Relaxed structures: Fe3C

Superlattices of Fe3C and Ni3C were built with (0001) interfaces. Each has n planes of Fe and then n of Ni, and n was varied. Each stands free: its atoms and lattice relaxed, so the two kinds of layer share one in-plane lattice. The two pure crystals are given unstrained, in the same structure.

Fe3Ni3C2 (P321), 1 + 1 superlattice, spin-polarized, relaxed in LDA (GPAW) (doubtful):
{"group": "P321", "cell": {"a": 4.45, "c": 4.285}, "sites": [["C", "2d", "1/3", "2/3", 0.7451], ["Fe", "3f", 0, 0.3172, 0.5], ["Ni", "3e", 0, 0.6785, 0]]}

Fe3Ni3C2 (P321), 1 + 1 superlattice, spin-polarized, relaxed in r2SCAN (VASP) (doubtful):
{"group": "P321", "cell": {"a": 4.642, "c": 4.292}, "sites": [["C", "2d", "1/3", "2/3", 0.2412], ["Fe", "3f", 0, 0.6853, 0.5], ["Ni", "3e", 0, 0.3225, 0]]}

Ni3C (P6322), relaxed in PBEsol (VASP):
{"group": "P6_322", "cell": {"a": 4.523, "c": 4.277}, "sites": [["C", "2c", "1/3", "2/3", 0.25], ["Ni", "6g", 0, 0.3235, 0]]}

Ni3C (P6322), relaxed in LDA (GPAW):
{"group": "P6_322", "cell": {"a": 4.476, "c": 4.232}, "sites": [["C", "2c", "1/3", "2/3", 0.25], ["Ni", "6g", 0, 0.3225, 0]]}
